Hf2Sn3S5Se5 (P3m1)

This crystal was modelled from Zr2Sn3S5Se5 (P3m1; itself made from SnSe2 by substitution) by replacing Zr by Hf.

We optimised the atoms and lattice with plane-wave PBE+D3(BJ) in GPAW, keeping the symmetry. We then ran r2SCAN+rVV10 (VASP) on the result. For comparison we relaxed it with the machine-learned potential PET-OMat-S+D3(BJ).

Computing times, on virtual CPUs of a shared server
Method | k-points | One run
PBE+D3(BJ) (GPAW) | 8×8×1 | 3.2 min on 4 CPUs
r2SCAN+rVV10 (VASP) | 8×8×1 | not given
PET-OMat-S+D3(BJ) | n/a | under 1 s on 1 CPU
One run is the wall time to compute the 15-atom cell from scratch, at fixed geometry with those k-points, plus any analysis of its bands, orbitals and charges, which differs between methods.

The formation energy's elemental references include the S8 molecule.

The crystal is trigonal (P3m1). Its primitive cell in extended XYZ format, in Å:
15
Lattice="3.7155 0 0 -1.8578 3.2177 0 0 0 29.6982" pbc="T T T"
S 1.858 1.073 4.364
S 0 2.145 1.531
S 1.858 1.073 10.386
S 0 2.145 13.203
S 0 2.145 25.406
Se 0 2.145 7.45
Se 1.858 1.073 16.133
Se 1.858 1.073 22.315
Se 0 2.145 19.391
Se 1.858 1.073 28.235
Hf 0 0 0.15
Hf 0 0 11.794
Sn 0 0 5.828
Sn 0 0 17.761
Sn 0 0 23.94

Property | Method and value
Band gap (eV) | PBE+D3(BJ) gives 0.46, r2SCAN+rVV10 gives 0.75
Formation energy (eV/atom) | PBE+D3(BJ) gives −0.890, PET-OMat-S+D3(BJ) gives −0.890
Volume per atom (Å³) | PBE+D3(BJ) gives 23.67, PET-OMat-S+D3(BJ) gives 23.78
Harmonic-mean electron mass (m_e) | PBE+D3(BJ) gives 0.467
Harmonic-mean hole mass (m_e) | PBE+D3(BJ) gives 0.33

In PBE+D3(BJ) the gap is indirect; the valence edge is mainly Se p and S p.

At 0 K, PET-OMat-S+D3(BJ) finds a vibration that is very soft or unstable.